Relaxed structures: TlMo2O2Cl7

One point defect at a time was put into TlMo2O2Cl7: O vacancy (site 1 of 2); Tl-on-Mo antisite (5-fold site); Mo interstitial. The perfect cell has 24 atoms. Its lattice was held, and the atoms relaxed.

A neutral O vacancy (site 1 of 2) in TlMo2O2Cl7 (P-1), 24-atom cell, spin-polarized, relaxed in PBEsol:
23
Lattice="6.9552 0.0419 -0.0276 -2.9685 8.74 -0.0102 -0.1272 -2.4997 9.638" pbc="T T T"
O 3.031 6.4 0.606
Cl -0.069 5.984 0.669
Mo 1.816 7.492 0.852
Cl 2.566 0.545 1.229
Cl 5.921 0.662 1.453
Cl 1.685 3.822 2.663
Mo -0.096 5.346 3.047
Cl 1.328 7.208 3.224
Cl -2.08 6.622 3.342
Tl 0.784 1.232 4.227
Cl 4.079 1.74 4.479
Cl -0.497 4.262 5.069
Tl 3.331 4.983 5.33
Cl 5.806 -0.372 6.25
Cl 2.522 -0.878 6.379
Mo 4.246 1.3 6.761
Cl 2.16 2.361 6.991
O 5.25 2.492 7.323
Cl -2.095 5.657 8.136
Cl 1.289 5.723 8.312
Mo 2.025 -1.173 8.678
O 0.817 -0.085 8.96
Cl 3.93 0.299 8.994

A neutral Tl-on-Mo antisite (5-fold site) in TlMo2O2Cl7 (P-1), 24-atom cell, spin-polarized, relaxed in PBEsol:
24
Lattice="6.9552 0.0419 -0.0276 -2.9685 8.74 -0.0102 -0.1272 -2.4997 9.638" pbc="T T T"
Cl -0.448 6.023 0.603
O 2.629 6.192 0.654
Mo 1.586 7.459 0.903
Cl 2.642 0.488 1.367
Cl 5.998 0.397 1.467
Cl 1.199 3.604 2.064
O 5.17 3.768 2.293
Mo -0.593 4.816 2.689
Cl 1.185 6.926 3.214
Cl -2.085 6.505 3.432
Tl 1.354 0.826 4.135
Cl 4.323 1.69 4.577
Cl -0.208 4.349 4.929
Tl 2.867 5.336 5.598
Cl 2.801 -0.693 6.338
Cl 6.156 -0.306 6.294
Mo 4.52 1.344 6.892
O -1.359 2.53 7.239
Cl 2.545 2.462 7.21
Cl -2.225 5.597 8.012
Cl 1.188 5.648 8.364
Tl 1.333 -0.931 8.675
Cl 4.424 0.407 8.957
O 1.31 0.949 9.294

A neutral Mo interstitial in TlMo2O2Cl7 (P-1), 24-atom cell, spin-polarized, relaxed in PBEsol:
25
Lattice="6.9552 0.0419 -0.0276 -2.9685 8.74 -0.0102 -0.1272 -2.4997 9.638" pbc="T T T"
Cl -0.155 5.545 0.198
O 2.543 6.024 0.328
Mo 1.559 7.523 0.793
Cl 2.582 0.22 1.255
Cl 6.092 0.336 1.304
O -0.725 3.179 2.104
Cl 2.287 3.714 2.288
Mo 0.031 4.615 2.467
Cl -1.803 6.005 2.933
Cl 1.458 6.828 3.085
Tl -0.05 1.169 4.28
Cl 3.792 1.985 4.841
Cl 0.239 4.255 4.799
Tl 3.487 5.1 5.306
Cl 2.331 -0.596 6.373
Cl 5.612 0.017 6.699
Mo 3.811 1.446 7.167
Cl 1.592 2.429 7.242
O 4.584 2.847 7.627
Cl -2.316 5.873 8.059
Cl 1.112 5.797 8.156
Mo 2.236 -1.309 8.656
O 1.02 0.132 9.237
Cl 3.965 0.45 9.407
Mo 1.889 1.743 9.562
